Crystal record: Pb2Pd3Ge (R-3m)

Pb2Pd3Ge was built from Ca2Pd3Ge (R-3m) by replacing Ca by Pb.

PBE: plane-wave DFT, gave the structure
SevenNet-0: machine-learned potential, relaxed for itself
r2SCAN: meta-GGA DFT, relaxed for itself

Computing times, on virtual CPUs of a shared Intel Xeon (Granite Rapids) server
Method | k-points | One run
PBE | 9×9×9 | 25 s on 1 CPU
r2SCAN | 9×9×9 | 86 s on 1 CPU
SevenNet-0 | n/a | under 1 s on 1 CPU
One run is the wall time to compute the 6-atom cell from scratch, at fixed geometry with those k-points, plus any analysis of its bands, orbitals and charges, which differs between methods.

A machine-learned potential finds that this structure, once disturbed, distorts and gains at least 10 meV per atom. The density of states is a broadened average over interpolated bands, and can be 20% or more from the value at the Fermi level itself.

The crystal is trigonal (R-3m). Its primitive cell in POSCAR format:
Pb2Pd3Ge
1.0
2.906 1.6778 4.0332
-2.906 1.6778 4.0332
0 -3.3556 4.0332
Pb Ge Pd
2 1 3
Direct
0.8716 0.8716 0.8716
0.1284 0.1284 0.1284
0.5 0.5 0.5
0.5 0.5 0
0 0.5 0.5
0.5 0 0.5

At 0 K, SevenNet-0 finds it unstable, with imaginary vibration at the zone centre (down to 35i cm⁻¹).

Method | Formation energy (eV/atom) | Volume per atom (Å³) | Bulk modulus (GPa) | Density of states at E_F (states/eV per atom)
PBE | −0.256 | 19.66 | n/a | 0.51
SevenNet-0 | −0.271 | 19.69 | 87 | n/a
r2SCAN | −0.252 | 19.14 | n/a | 0.44

It has no band gap in PBE.